Relaxed structures: PbSnSSe

In PbSnSSe, every Pb atom was replaced by Mg, Ge or Cd. Each began in the structure of PbSnSSe, and the atoms and the lattice relaxed within its symmetry.

MgSnSSe (Pmm2), unstable to distortion according to a learned potential, relaxed in PBE (VASP):
{"group": "Pmm2", "cell": {"a": 4.115, "b": 5.587, "c": 4.272}, "sites": [["Mg", "1d", 0.5, 0.5, 0.6505], ["S", "1b", 0, 0.5, 0.3145], ["Se", "1c", 0.5, 0, 0.7703], ["Sn", "1a", 0, 0, 0.2647]]}

GeSnSSe (Pmm2), unstable to distortion according to a learned potential, relaxed in PBE (VASP):
{"group": "Pmm2", "cell": {"a": 3.988, "b": 5.768, "c": 4.375}, "sites": [["Ge", "1d", 0.5, 0.5, 0.6799], ["S", "1b", 0, 0.5, 0.3203], ["Se", "1c", 0.5, 0, 0.7562], ["Sn", "1a", 0, 0, 0.2436]]}

CdSnSSe (Pmm2), unstable to distortion according to a learned potential, relaxed in PBE (VASP):
{"group": "Pmm2", "cell": {"a": 4.194, "b": 5.643, "c": 4.257}, "sites": [["Cd", "1d", 0.5, 0.5, 0.6561], ["S", "1b", 0, 0.5, 0.2813], ["Se", "1c", 0.5, 0, 0.7999], ["Sn", "1a", 0, 0, 0.2628]]}

CdSnSSe (Pmm2), held on the lattice of PbSnSSe, relaxed in PBE (VASP):
{"group": "Pmm2", "cell": {"a": 4.263, "b": 6.047, "c": 4.298}, "sites": [["Cd", "1d", 0.5, 0.5, 0.6411], ["S", "1b", 0, 0.5, 0.3043], ["Se", "1c", 0.5, 0, 0.7969], ["Sn", "1a", 0, 0, 0.2576]]}
